Relaxed structures: Si5C3Ge2

Biaxial strain was applied to Si5C3Ge2 in the (001) plane. Positive strain is tensile. Indices refer to the conventional cell of the ordered crystal (I-4m2). The atoms and the rest of the lattice relaxed, so that the only stress is the imposed one.

Si5C3Ge2 (I-4m2), -3% biaxial strain in the (001) plane, relaxed in r2SCAN (VASP):
{"group": "I-4m2", "cell": {"a": 3.259, "c": 25.36}, "sites": [["C", "2a", 0, 0, 0], ["C", "4e", 0, 0, 0.209], ["Ge", "4e", 0, 0, 0.3959], ["Si", "2d", 0, 0.5, 0.75], ["Si", "4f", 0, 0.5, 0.1683], ["Si", "4f", 0, 0.5, 0.5396]]}

Si5C3Ge2 (I-4m2), -3% biaxial strain in the (001) plane, relaxed in PBEsol (VASP):
{"group": "I-4m2", "cell": {"a": 3.214, "c": 25.74}, "sites": [["C", "2b", 0, 0, 0.5], ["C", "4e", 0, 0, 0.2909], ["Ge", "4e", 0, 0, 0.1042], ["Si", "2c", 0, 0.5, 0.25], ["Si", "4f", 0, 0.5, 0.039], ["Si", "4f", 0, 0.5, 0.6693]]}

Si5C3Ge2 (I-4m2), -1.5% biaxial strain in the (001) plane, relaxed in r2SCAN (VASP):
{"group": "I-4m2", "cell": {"a": 3.31, "c": 24.976}, "sites": [["C", "2a", 0, 0, 0], ["C", "4e", 0, 0, 0.209], ["Ge", "4e", 0, 0, 0.3957], ["Si", "2d", 0, 0.5, 0.75], ["Si", "4f", 0, 0.5, 0.1677], ["Si", "4f", 0, 0.5, 0.5404]]}

Si5C3Ge2 (I-4m2), -1.5% biaxial strain in the (001) plane, relaxed in PBEsol (VASP):
{"group": "I-4m2", "cell": {"a": 3.263, "c": 25.433}, "sites": [["C", "2b", 0, 0, 0.5], ["C", "4e", 0, 0, 0.2909], ["Ge", "4e", 0, 0, 0.1042], ["Si", "2c", 0, 0.5, 0.25], ["Si", "4f", 0, 0.5, 0.0392], ["Si", "4f", 0, 0.5, 0.6691]]}

Si5C3Ge2 (I-4m2), +1.5% biaxial strain in the (001) plane, relaxed in r2SCAN (VASP):
{"group": "I-4m2", "cell": {"a": 3.41, "c": 24.349}, "sites": [["C", "2a", 0, 0, 0], ["C", "4e", 0, 0, 0.2095], ["Ge", "4e", 0, 0, 0.3955], ["Si", "2d", 0, 0.5, 0.75], ["Si", "4f", 0, 0.5, 0.1673], ["Si", "4f", 0, 0.5, 0.5417]]}

Si5C3Ge2 (I-4m2), +1.5% biaxial strain in the (001) plane, relaxed in PBEsol (VASP):
{"group": "I-4m2", "cell": {"a": 3.363, "c": 24.735}, "sites": [["C", "2b", 0, 0, 0.5], ["C", "4e", 0, 0, 0.2905], ["Ge", "4e", 0, 0, 0.1045], ["Si", "2c", 0, 0.5, 0.25], ["Si", "4f", 0, 0.5, 0.04], ["Si", "4f", 0, 0.5, 0.6686]]}

Si5C3Ge2 (I-4m2), +3% biaxial strain in the (001) plane, relaxed in r2SCAN (VASP):
{"group": "I-4m2", "cell": {"a": 3.461, "c": 24.06}, "sites": [["C", "2b", 0, 0, 0.5], ["C", "4e", 0, 0, 0.2902], ["Ge", "4e", 0, 0, 0.1047], ["Si", "2c", 0, 0.5, 0.25], ["Si", "4f", 0, 0.5, 0.0421], ["Si", "4f", 0, 0.5, 0.6673]]}

Si5C3Ge2 (I-4m2), +3% biaxial strain in the (001) plane, relaxed in PBEsol (VASP):
{"group": "I-4m2", "cell": {"a": 3.412, "c": 24.364}, "sites": [["C", "2b", 0, 0, 0.5], ["C", "4e", 0, 0, 0.2903], ["Ge", "4e", 0, 0, 0.1046], ["Si", "2c", 0, 0.5, 0.25], ["Si", "4f", 0, 0.5, 0.0407], ["Si", "4f", 0, 0.5, 0.6684]]}

Si5C3Ge2 (I-4m2), +3% biaxial strain in the (001) plane, other dimensions held, relaxed in r2SCAN (VASP):
{"group": "I-4m2", "cell": {"a": 3.461, "c": 24.672}, "sites": [["C", "2a", 0, 0, 0], ["C", "4e", 0, 0, 0.2094], ["Ge", "4e", 0, 0, 0.3955], ["Si", "2d", 0, 0.5, 0.75], ["Si", "4f", 0, 0.5, 0.1669], ["Si", "4f", 0, 0.5, 0.5422]]}

Si5C3Ge2 (I-4m2), +3% biaxial strain in the (001) plane, other dimensions held, relaxed in PBEsol (VASP):
{"group": "I-4m2", "cell": {"a": 3.412, "c": 25.106}, "sites": [["C", "2a", 0, 0, 0], ["C", "4e", 0, 0, 0.2094], ["Ge", "4e", 0, 0, 0.3955], ["Si", "2d", 0, 0.5, 0.75], ["Si", "4f", 0, 0.5, 0.1681], ["Si", "4f", 0, 0.5, 0.5405]]}
